Relaxed structures: CaRh4P3

In CaRh4P3, one Rh atom in 16 was replaced by Fe or Pt. All runs used one cell of 32 atoms, in which the atoms and the lattice relaxed.

CaRh4P3 (P4/mmm), relaxed in PBEsol:
{"group": "P4/mmm", "cell": {"a": 3.939, "c": 7.586}, "sites": [["Ca", "1a", 0, 0, 0], ["P", "1b", 0, 0, 0.5], ["P", "2h", 0.5, 0.5, 0.1527], ["Rh", "4i", 0, 0.5, 0.3169]]}

CaRh4P3 (P4/mmm), relaxed in HSE06:
{"group": "P4/mmm", "cell": {"a": 3.94, "c": 7.601}, "sites": [["Ca", "1a", 0, 0, 0], ["P", "1b", 0, 0, 0.5], ["P", "2h", 0.5, 0.5, 0.1541], ["Rh", "4i", 0, 0.5, 0.3164]]}

Fe substituting for Rh in CaRh4P3 (P4/mmm), 1 in 16, relaxed in r2SCAN:
32
Lattice="0 7.9063 0 -7.8898 0 0 3.9449 3.9531 7.6269" pbc="T T T"
Ca -3.945 0.033 0.007
Ca 0 0.018 0.006
Ca -3.945 3.92 0.007
Ca 0 3.935 0.006
P -6.016 1.977 1.248
P -1.874 1.977 1.248
P -5.92 5.93 1.161
P -1.97 5.93 1.161
Rh -3.945 1.977 2.419
Fe 0 1.977 2.449
Rh -5.929 3.951 2.42
Rh -1.961 3.951 2.42
Rh -3.945 5.93 2.398
Rh 0 5.93 2.408
Rh -5.929 7.909 2.42
Rh -1.961 7.909 2.42
P -3.945 3.944 3.809
P 0 3.868 3.759
P -3.945 7.915 3.809
P 0 7.992 3.759
Rh -1.973 3.95 5.21
Rh 1.973 3.95 5.21
Rh -3.945 5.93 5.191
Rh 0 5.93 5.19
Rh -1.973 7.91 5.21
Rh 1.973 7.91 5.21
Rh -3.945 9.883 5.23
Rh 0 9.883 5.209
P -1.971 5.93 6.423
P 1.971 5.93 6.423
P -1.968 9.883 6.468
P 1.968 9.883 6.468

Fe substituting for Rh in CaRh4P3 (P4/mmm), 1 in 16, relaxed in PBEsol:
32
Lattice="0 7.8619 0 -7.8501 0 0 3.9251 3.931 7.5718" pbc="T T T"
Ca -3.925 0.027 0.005
Ca 0 0.014 0.007
Ca -3.925 3.904 0.005
Ca 0 3.917 0.007
P -5.983 1.965 1.22
P -1.867 1.965 1.22
P -5.891 5.896 1.15
P -1.959 5.896 1.15
Rh -3.925 1.965 2.392
Fe 0 1.965 2.427
Rh -5.896 3.929 2.401
Rh -1.954 3.929 2.401
Rh -3.925 5.896 2.386
Rh 0 5.896 2.398
Rh -5.896 7.864 2.401
Rh -1.954 7.864 2.401
P 0 3.851 3.734
P 0 7.942 3.734
P -3.925 3.922 3.781
P -3.925 7.871 3.781
Rh -1.962 3.929 5.172
Rh 1.962 3.929 5.172
Rh -3.925 5.896 5.16
Rh 0 5.896 5.158
Rh -1.962 7.864 5.172
Rh 1.962 7.864 5.172
Rh -3.925 9.827 5.187
Rh 0 9.827 5.171
P -1.962 5.896 6.397
P 1.962 5.896 6.397
P -1.959 9.827 6.423
P 1.959 9.827 6.423

Fe substituting for Rh in CaRh4P3 (P4/mmm), 1 in 16, relaxed in HSE06:
32
Lattice="0 7.8728 0 -7.85 0 0 3.925 3.9364 7.5968" pbc="T T T"
Ca -3.925 0.036 0.008
Ca 0 0.024 0.01
Ca -3.925 3.9 0.008
Ca 0 3.912 0.01
P -5.891 5.905 1.171
P -1.96 5.905 1.171
P -5.987 1.968 1.251
P -1.863 1.968 1.251
Rh -3.925 1.968 2.408
Fe 0 1.968 2.428
Rh -5.9 3.934 2.407
Rh -1.95 3.934 2.407
Rh -3.925 5.905 2.382
Rh 0 5.905 2.391
Rh -5.9 7.875 2.407
Rh -1.95 7.875 2.407
P 0 3.847 3.743
P 0 7.962 3.743
P -3.925 3.929 3.791
P -3.925 7.88 3.791
Rh -1.966 3.934 5.196
Rh 1.966 3.934 5.196
Rh -3.925 5.905 5.173
Rh 0 5.905 5.177
Rh -1.966 7.875 5.196
Rh 1.966 7.875 5.196
Rh -3.925 9.841 5.215
Rh 0 9.841 5.192
P -1.963 5.905 6.389
P 1.963 5.905 6.389
P -1.958 9.841 6.426
P 1.958 9.841 6.426

Pt substituting for Rh in CaRh4P3 (P4/mmm), 1 in 16, relaxed in r2SCAN:
32
Lattice="0 7.9334 0 -7.9312 0 0 3.9656 3.9667 7.6344" pbc="T T T"
P -5.893 1.983 1.124
P -2.038 1.983 1.124
P -5.948 5.95 1.178
P -1.983 5.95 1.178
Rh -3.966 1.983 2.432
Pt 0 1.983 2.366
Rh -5.952 3.961 2.42
Rh -1.98 3.961 2.42
Rh -3.966 5.95 2.423
Rh 0 5.95 2.431
Rh -5.952 7.939 2.42
Rh -1.98 7.939 2.42
P -3.966 3.969 3.818
P -3.966 7.931 3.818
P 0 4.016 3.857
P 0 7.884 3.857
Rh -1.983 3.968 5.217
Rh 1.983 3.968 5.217
Rh -3.966 5.95 5.212
Rh 0 5.95 5.243
Rh -1.983 7.932 5.217
Rh 1.983 7.932 5.217
Rh -3.966 9.917 5.213
Rh 0 9.917 5.185
P -1.993 5.95 6.485
P 1.993 5.95 6.485
P -1.983 9.917 6.456
P 1.983 9.917 6.456
Ca -3.966 7.942 7.631
Ca 0 7.953 7.633
Ca -3.966 11.891 7.631
Ca 0 11.881 7.633

Pt substituting for Rh in CaRh4P3 (P4/mmm), 1 in 16, relaxed in PBEsol:
32
Lattice="0 7.8891 0 -7.8875 0 0 3.9437 3.9446 7.5912" pbc="T T T"
P -5.86 1.972 1.118
P -2.028 1.972 1.118
P -5.915 5.917 1.163
P -1.972 5.917 1.163
Rh -3.944 1.972 2.42
Pt 0 1.972 2.361
Rh -5.92 3.939 2.406
Rh -1.968 3.939 2.406
Rh -3.944 5.917 2.41
Rh 0 5.917 2.415
Rh -5.92 7.895 2.406
Rh -1.968 7.895 2.406
P -3.944 3.947 3.797
P 0 3.991 3.833
P 0 7.842 3.833
P -3.944 7.887 3.797
Rh -1.973 3.945 5.188
Rh 1.973 3.945 5.188
Rh -3.944 5.917 5.182
Rh 0 5.917 5.213
Rh -1.973 7.888 5.188
Rh 1.973 7.888 5.188
Rh -3.944 9.861 5.185
Rh 0 9.861 5.158
P -1.982 5.917 6.447
P 1.982 5.917 6.447
P -1.972 9.861 6.428
P 1.972 9.861 6.428
Ca -3.944 7.898 7.587
Ca 0 7.907 7.59
Ca -3.944 11.825 7.587
Ca 0 11.816 7.59

Pt substituting for Rh in CaRh4P3 (P4/mmm), 1 in 16, relaxed in HSE06:
32
Lattice="0 7.8835 0 -7.8864 0 0 3.9432 3.9418 7.6067" pbc="T T T"
P -5.858 1.971 1.114
P -2.028 1.971 1.114
P -5.915 5.913 1.173
P -1.971 5.913 1.173
Rh -3.943 1.971 2.427
Pt 0 1.971 2.375
Rh -5.917 3.935 2.405
Rh -1.97 3.935 2.405
Rh -3.943 5.913 2.403
Rh 0 5.913 2.413
Rh -5.917 7.89 2.405
Rh -1.97 7.89 2.405
P -3.943 3.943 3.806
P 0 3.993 3.846
P 0 7.832 3.846
P -3.943 7.882 3.806
Rh -1.971 3.944 5.201
Rh 1.971 3.944 5.201
Rh -3.943 5.913 5.188
Rh 0 5.913 5.219
Rh -1.971 7.881 5.201
Rh 1.971 7.881 5.201
Rh -3.943 9.854 5.206
Rh 0 9.854 5.181
P -1.972 9.854 6.433
P 1.972 9.854 6.433
P -1.981 5.913 6.464
P 1.981 5.913 6.464
Ca -3.943 7.887 7.602
Ca 0 7.898 7.605
Ca -3.943 11.822 7.602
Ca 0 11.811 7.605
